Relaxed structures: Sr2CoOsO6

One point defect at a time was put into Sr2CoOsO6: Co vacancy; Co-on-Os antisite. The perfect cell has 40 atoms. Its lattice was held, and the atoms relaxed.

A neutral Co vacancy in Sr2CoOsO6 (I4/m), 40-atom cell, spin-polarized, relaxed in r2SCAN:
{"group": "I4/m", "cell": {"a": 7.773, "c": 16.043}, "sites": [["Co", "2b", 0, 0, 0.5], ["Co", "4d", 0, 0.5, 0.25], ["O", "4e", 0, 0, 0.1374], ["O", "4e", 0, 0, 0.3782], ["O", "8g", 0, 0.5, 0.1203], ["O", "8h", 0.044, 0.73, 0], ["O", "8h", 0.0492, 0.7432, 0.5], ["O", "16i", 0.0308, 0.2463, 0.2545], ["Os", "4c", 0, 0.5, 0], ["Os", "4e", 0, 0, 0.2543], ["Sr", "16i", 0.2413, 0.2456, 0.1254]]}

A neutral Co vacancy in Sr2CoOsO6 (I4/m), 40-atom cell, spin-polarized, relaxed in PBEsol (doubtful):
{"group": "I4/m", "cell": {"a": 7.742, "c": 15.794}, "sites": [["Co", "2b", 0, 0, 0.5], ["Co", "4d", 0, 0.5, 0.25], ["O", "4e", 0, 0, 0.1378], ["O", "4e", 0, 0, 0.3768], ["O", "8g", 0, 0.5, 0.1225], ["O", "8h", 0.0361, 0.7355, 0], ["O", "8h", 0.0413, 0.7445, 0.5], ["O", "16i", 0.0453, 0.244, 0.2549], ["Os", "4c", 0, 0.5, 0], ["Os", "4e", 0, 0, 0.2561], ["Sr", "16i", 0.2386, 0.2437, 0.1224]]}

A neutral Co-on-Os antisite in Sr2CoOsO6 (I4/m), 40-atom cell, spin-polarized, relaxed in r2SCAN:
{"group": "I4/m", "cell": {"a": 7.773, "c": 16.043}, "sites": [["Co", "2a", 0, 0, 0], ["Co", "4c", 0, 0.5, 0], ["Co", "4e", 0, 0, 0.2429], ["O", "4e", 0, 0, 0.1228], ["O", "4e", 0, 0, 0.3774], ["O", "8g", 0, 0.5, 0.1285], ["O", "8h", 0.0088, 0.2508, 0], ["O", "8h", 0.0117, 0.2462, 0.5], ["O", "16i", 0.0432, 0.7416, 0.2496], ["Os", "2b", 0, 0, 0.5], ["Os", "4d", 0, 0.5, 0.25], ["Sr", "16i", 0.246, 0.2465, 0.1187]]}

A neutral Co-on-Os antisite in Sr2CoOsO6 (I4/m), 40-atom cell, spin-polarized, relaxed in PBEsol (doubtful):
{"group": "I4/m", "cell": {"a": 7.742, "c": 15.794}, "sites": [["Co", "2a", 0, 0, 0], ["Co", "4c", 0, 0.5, 0], ["Co", "4e", 0, 0, 0.2506], ["O", "4e", 0, 0, 0.1241], ["O", "4e", 0, 0, 0.3794], ["O", "8g", 0, 0.5, 0.129], ["O", "8h", 0.0129, 0.2465, 0], ["O", "8h", 0.0197, 0.2454, 0.5], ["O", "16i", 0.0482, 0.7424, 0.2516], ["Os", "2b", 0, 0, 0.5], ["Os", "4d", 0, 0.5, 0.25], ["Sr", "16i", 0.239, 0.7607, 0.1187]]}
